Crystal record: IrCo2NiCu4 (P4/mmm)

This crystal was built from IrCo2NiAl4 (P4/mmm; itself made from CoNiAl2 by substitution) by replacing Al by Cu.

PBEsol: plane-wave DFT (VASP), gave the structure
PET-OMat-S: machine-learned potential, relaxed for itself

Computing times, on virtual CPUs of a shared Intel Xeon server
Method | k-points | One run
PBEsol (VASP) | 12×12×3 | 3.2 min on 4 CPUs
PET-OMat-S | n/a | under 1 s on 1 CPU
One run is the wall time to compute the 8-atom cell from scratch, at fixed geometry with those k-points, plus any analysis of its bands, orbitals and charges, which differs between methods.

A machine-learned potential finds that this structure, once disturbed, distorts and gains at least 65 meV per atom. The density of states is a broadened average over interpolated bands, and can be 20% or more from the value at the Fermi level itself. The spins were started parallel, and another order may lie lower.

Property | PBEsol | PET-OMat-S
Formation energy (eV/atom) | 0.227 | 0.218
Spin moment per atom (μB) | 0.52 | n/a
Volume per atom (Å³) | 11.38 | 11.81
Bulk modulus (GPa) | n/a | 180
Density of states at E_F (states/eV per atom) | 1.00 | n/a

It has no band gap in PBEsol.

At 0 K, PET-OMat-S finds it unstable, with imaginary vibration in a supercell of 32 atoms (down to 64i cm⁻¹). In PBEsol it is unstable against its elements.

The crystal is tetragonal (P4/mmm). Its primitive cell in extended XYZ format, in Å:
8
Lattice="2.8627 0 0 0 2.8627 0 0 0 11.1082" pbc="T T T"
Cu 0 0 1.328
Cu 0 0 9.78
Cu 0 0 7.102
Cu 0 0 4.006
Co 1.431 1.431 8.435
Co 1.431 1.431 2.673
Ni 1.431 1.431 0
Ir 1.431 1.431 5.554